Crystal record: Sr2AgCuO4 (P4/mmm)

The starting structure is a calculated one, made by putting other elements into a structure from the Materials Project or the Crystallography Open Database and relaxing it with the learned potential PET-OMat.

How was it computed?
VASP relaxed the cell in PBEsol, with PBE PAW potentials (O, Cu, Sr_sv, Ag), a 520 eV cutoff, Gaussian smearing of 0.1 eV. A copy was also relaxed with the machine-learned potential SevenNet-0 and r2SCAN (VASP).

Computing times, on virtual CPUs of a shared Intel Xeon server
Method | k-points | One run
PBEsol (VASP) | 6×6×10 | not given
TASK (VASP) | 6×6×10 | not given
r2SCAN (VASP) | 6×6×10 | not given
HSE06 (VASP) | 4×4×6 | not given
SevenNet-0 | n/a | under 1 s on 1 CPU
PBEsol+DMFT (w2dynamics) | 10×6×6 | 8.8 min on 8 CPUs
One run is the wall time to compute the 8-atom cell from scratch, at fixed geometry with those k-points, plus any analysis of its bands, orbitals and charges, which differs between methods. DMFT's k-points and times are for primitive cells, which can have fewer atoms, and one run covers its bands and all the iterations of its loop.

Where are the atoms?
data_Sr2AgCuO4
_symmetry_space_group_name_H-M 'P4/mmm'
_symmetry_Int_Tables_number 123
_cell_length_a 5.705
_cell_length_b 5.705
_cell_length_c 3.385
_cell_angle_alpha 90
_cell_angle_beta 90
_cell_angle_gamma 90
loop_
_atom_site_label
_atom_site_fract_x
_atom_site_fract_y
_atom_site_fract_z
O1 0.2632 0.2632 0
Cu1 0.5 0.5 0
Sr1 0 0.5 0.5
Ag1 0 0 0

Sr has 8 O at 2.64 Å; Cu has 4 O at 1.91 Å; Ag has 4 O at 2.12 Å.

What does the calculation predict?
Property | PBEsol | SevenNet-0 | r2SCAN
Formation energy (eV/atom) | −1.706 | −1.636 | −1.844
Volume per atom (Å³) | 13.77 | 14.50 | 14.05
Bulk modulus (GPa) | 113 | 87 | 112
Shear modulus (GPa) | 61 | 44 | 60
Debye temperature from elasticity (K) | 434 | 374 | 433

It has no band gap in PBEsol. Dynamical mean-field theory (PBEsol+DMFT in w2dynamics; U = 9.4 eV and J = 0.98 eV on Cu d; a static U of 8 eV on O p) describes the paramagnet at 600 K. Such results depend on U and J, and some true Mott insulators stay metals. The paramagnet is a Fermi liquid. It has a mass enhancement of 1.0 and no large unscreened d moment.

What is known of its stability?
At 0 K, r2SCAN finds no imaginary vibration at the zone centre.